Computed properties of MgCdCu4O6 (Cm)

This crystal was derived from MgCdZn4O6 (Cm; itself made from ZnO by substitution) by replacing Zn by Cu.

PBE: plane-wave DFT (VASP), gave the structure
CHGNet 0.3.0: machine-learned potential, relaxed for itself

Computing times, on virtual CPUs of a shared server
Method | k-points | One run
PBE (VASP) | 6×6×6 | 3.4 min on 8 CPUs
CHGNet 0.3.0 | n/a | under 1 s on 1 CPU
One run is the wall time to compute the 12-atom cell from scratch, at fixed geometry with those k-points, plus any analysis of its bands, orbitals and charges, which differs between methods.

PBE often misses the gap of magnetic compounds like this one. The density of states is a broadened average over interpolated bands, and can be 20% or more from the value at the Fermi level itself. The spins were started parallel, and another order may lie lower.

data_MgCdCu4O6
_symmetry_space_group_name_H-M 'Cm'
_symmetry_Int_Tables_number 8
_cell_length_a 5.642
_cell_length_b 9.906
_cell_length_c 5.407
_cell_angle_alpha 90
_cell_angle_beta 90.64
_cell_angle_gamma 90
loop_
_atom_site_label
_atom_site_fract_x
_atom_site_fract_y
_atom_site_fract_z
O1 0.4954 0.1662 0.8687
O2 0.6328 0 0.3736
O3 0.1863 0.185 0.3603
O4 0.9988 0 0.919
Mg1 0.6549 0 0.0064
Cu1 0.003 0.3294 0.5099
Cu2 0.1685 0.1744 0.9998
Cd1 0.0073 0 0.5055

At 0 K, CHGNet 0.3.0 finds no imaginary vibration in a supercell of 24 atoms.

Formation energy (eV/atom): PBE gives −0.849
Spin moment per atom (μB): PBE gives 0.15
Volume per atom (Å³): PBE gives 12.59, CHGNet 0.3.0 gives 12.52
Bulk modulus (GPa): CHGNet 0.3.0 gives 115
Density of states within 0.4 eV of E_F (states/eV per atom): PBE gives 0.85

It has no band gap in PBE, and the states at the Fermi level are mainly Cu d and O p. In Quantum ESPRESSO, PBE converged to another spin state.